Relaxed structures: RuPd3Ge2Si2

Biaxial strain was applied to RuPd3Ge2Si2 in the (001) plane. Positive strain is tensile. The atoms and the rest of the lattice relaxed, so that the only stress is the imposed one.

RuPd3Ge2Si2 (P4mm), spin-polarized, relaxed in r2SCAN (VASP):
{"group": "P4mm", "cell": {"a": 3.371, "c": 10.298}, "sites": [["Ge", "1a", 0, 0, 0.4172], ["Ge", "1b", 0.5, 0.5, 0.5871], ["Pd", "1a", 0, 0, 0.1622], ["Pd", "1a", 0, 0, 0.6687], ["Pd", "1b", 0.5, 0.5, 0.3245], ["Ru", "1b", 0.5, 0.5, 0.8433], ["Si", "1a", 0, 0, 0.9232], ["Si", "1b", 0.5, 0.5, 0.0737]]}

RuPd3Ge2Si2 (P4mm), -0.75% biaxial strain in the (001) plane, spin-polarized, relaxed in PBEsol (GPAW):
{"group": "P4mm", "cell": {"a": 3.317, "c": 10.377}, "sites": [["Ge", "1a", 0, 0, 0.4179], ["Ge", "1b", 0.5, 0.5, 0.5863], ["Pd", "1a", 0, 0, 0.1629], ["Pd", "1a", 0, 0, 0.6695], ["Pd", "1b", 0.5, 0.5, 0.3233], ["Ru", "1b", 0.5, 0.5, 0.8427], ["Si", "1a", 0, 0, 0.9242], ["Si", "1b", 0.5, 0.5, 0.0732]]}

RuPd3Ge2Si2 (P4mm), -0.75% biaxial strain in the (001) plane, spin-polarized, relaxed in r2SCAN (VASP):
{"group": "P4mm", "cell": {"a": 3.345, "c": 10.375}, "sites": [["Ge", "1a", 0, 0, 0.4174], ["Ge", "1b", 0.5, 0.5, 0.5869], ["Pd", "1a", 0, 0, 0.1618], ["Pd", "1a", 0, 0, 0.6686], ["Pd", "1b", 0.5, 0.5, 0.3243], ["Ru", "1b", 0.5, 0.5, 0.844], ["Si", "1a", 0, 0, 0.9238], ["Si", "1b", 0.5, 0.5, 0.0731]]}

RuPd3Ge2Si2 (P4mm), +0.75% biaxial strain in the (001) plane, spin-polarized, relaxed in PBEsol (GPAW):
{"group": "P4mm", "cell": {"a": 3.367, "c": 10.235}, "sites": [["Ge", "1a", 0, 0, 0.4174], ["Ge", "1b", 0.5, 0.5, 0.5867], ["Pd", "1a", 0, 0, 0.1637], ["Pd", "1a", 0, 0, 0.6695], ["Pd", "1b", 0.5, 0.5, 0.3236], ["Ru", "1b", 0.5, 0.5, 0.8416], ["Si", "1a", 0, 0, 0.9232], ["Si", "1b", 0.5, 0.5, 0.0743]]}

RuPd3Ge2Si2 (P4mm), +0.75% biaxial strain in the (001) plane, spin-polarized, relaxed in r2SCAN (VASP):
{"group": "P4mm", "cell": {"a": 3.396, "c": 10.227}, "sites": [["Ge", "1a", 0, 0, 0.417], ["Ge", "1b", 0.5, 0.5, 0.5873], ["Pd", "1a", 0, 0, 0.1627], ["Pd", "1a", 0, 0, 0.6686], ["Pd", "1b", 0.5, 0.5, 0.3247], ["Ru", "1b", 0.5, 0.5, 0.8427], ["Si", "1a", 0, 0, 0.9227], ["Si", "1b", 0.5, 0.5, 0.0742]]}

RuPd3Ge2Si2 (P4mm), +1.5% biaxial strain in the (001) plane, spin-polarized, relaxed in PBEsol (GPAW):
{"group": "P4mm", "cell": {"a": 3.392, "c": 10.169}, "sites": [["Ge", "1a", 0, 0, 0.4173], ["Ge", "1b", 0.5, 0.5, 0.5868], ["Pd", "1a", 0, 0, 0.1641], ["Pd", "1a", 0, 0, 0.6696], ["Pd", "1b", 0.5, 0.5, 0.3238], ["Ru", "1b", 0.5, 0.5, 0.8411], ["Si", "1a", 0, 0, 0.9227], ["Si", "1b", 0.5, 0.5, 0.0747]]}

RuPd3Ge2Si2 (P4mm), +1.5% biaxial strain in the (001) plane, spin-polarized, relaxed in r2SCAN (VASP):
{"group": "P4mm", "cell": {"a": 3.421, "c": 10.167}, "sites": [["Ge", "1a", 0, 0, 0.4169], ["Ge", "1b", 0.5, 0.5, 0.5875], ["Pd", "1a", 0, 0, 0.163], ["Pd", "1a", 0, 0, 0.6688], ["Pd", "1b", 0.5, 0.5, 0.3248], ["Ru", "1b", 0.5, 0.5, 0.8422], ["Si", "1a", 0, 0, 0.9222], ["Si", "1b", 0.5, 0.5, 0.0747]]}

RuPd3Ge2Si2 (P4mm), +1.5% biaxial strain in the (001) plane, other dimensions held, spin-polarized, relaxed in PBEsol (GPAW):
{"group": "P4mm", "cell": {"a": 3.392, "c": 10.305}, "sites": [["Ge", "1a", 0, 0, 0.4167], ["Ge", "1b", 0.5, 0.5, 0.5878], ["Pd", "1a", 0, 0, 0.163], ["Pd", "1a", 0, 0, 0.6694], ["Pd", "1b", 0.5, 0.5, 0.3235], ["Ru", "1b", 0.5, 0.5, 0.8424], ["Si", "1a", 0, 0, 0.9227], ["Si", "1b", 0.5, 0.5, 0.0745]]}

RuPd3Ge2Si2 (P4mm), +1.5% biaxial strain in the (001) plane, other dimensions held, spin-polarized, relaxed in r2SCAN (VASP):
{"group": "P4mm", "cell": {"a": 3.421, "c": 10.299}, "sites": [["Ge", "1a", 0, 0, 0.4163], ["Ge", "1b", 0.5, 0.5, 0.5884], ["Pd", "1a", 0, 0, 0.1618], ["Pd", "1a", 0, 0, 0.6685], ["Pd", "1b", 0.5, 0.5, 0.3247], ["Ru", "1b", 0.5, 0.5, 0.8435], ["Si", "1a", 0, 0, 0.9222], ["Si", "1b", 0.5, 0.5, 0.0745]]}
